Relaxed structures: K2NiF4

In K2NiF4, every Ni atom was replaced by Cu or Pt. Each began in the structure of K2NiF4, and the atoms and the lattice relaxed within its symmetry.

K2NiF4 (I4/mmm), spin-polarized, relaxed in LDA (SIESTA):
{"group": "I4/mmm", "cell": {"a": 3.898, "c": 12.66}, "sites": [["F", "4c", 0, 0.5, 0], ["F", "4e", 0, 0, 0.1551], ["K", "4e", 0, 0, 0.3553], ["Ni", "2a", 0, 0, 0]]}

K2CuF4 (Fmmm), spin-polarized, not the ground state, relaxed in PBEsol (GPAW):
{"group": "Fmmm", "cell": {"a": 5.737, "b": 5.737, "c": 12.837}, "sites": [["Cu", "4a", 0, 0, 0], ["F", "8e", 0.25, 0.25, 0], ["F", "8i", 0, 0, 0.1545], ["K", "8i", 0, 0, 0.3573]]}

K2CuF4 (Fmmm), spin-polarized, not the ground state, relaxed in LDA (SIESTA):
{"group": "Fmmm", "cell": {"a": 5.545, "b": 5.547, "c": 12.74}, "sites": [["Cu", "4a", 0, 0, 0], ["F", "8e", 0.25, 0.25, 0], ["F", "8i", 0, 0, 0.1566], ["K", "8i", 0, 0, 0.3552]]}

K2PtF4 (Fmmm), unstable to distortion according to a learned potential, relaxed in LDA (SIESTA) (doubtful: it relaxed to a cell whose proportions differ from the given one's by over 8%):
{"group": "Fmmm", "cell": {"a": 5.852, "b": 6.508, "c": 12.255}, "sites": [["F", "8e", 0.25, 0.25, 0], ["F", "8i", 0, 0, 0.1647], ["K", "8i", 0, 0, 0.3658], ["Pt", "4a", 0, 0, 0]]}

K2PtF4 (I4/mmm), held on the lattice of K2NiF4, relaxed in PBEsol (GPAW):
{"group": "I4/mmm", "cell": {"a": 3.986, "c": 12.948}, "sites": [["F", "4c", 0, 0.5, 0], ["F", "4e", 0, 0, 0.1718], ["K", "4e", 0, 0, 0.3556], ["Pt", "2a", 0, 0, 0]]}

K2PtF4 (I4/mmm), held on the lattice of K2NiF4, relaxed in LDA (SIESTA):
{"group": "I4/mmm", "cell": {"a": 3.898, "c": 12.659}, "sites": [["F", "4c", 0, 0.5, 0], ["F", "4e", 0, 0, 0.174], ["K", "4e", 0, 0, 0.3565], ["Pt", "2a", 0, 0, 0]]}
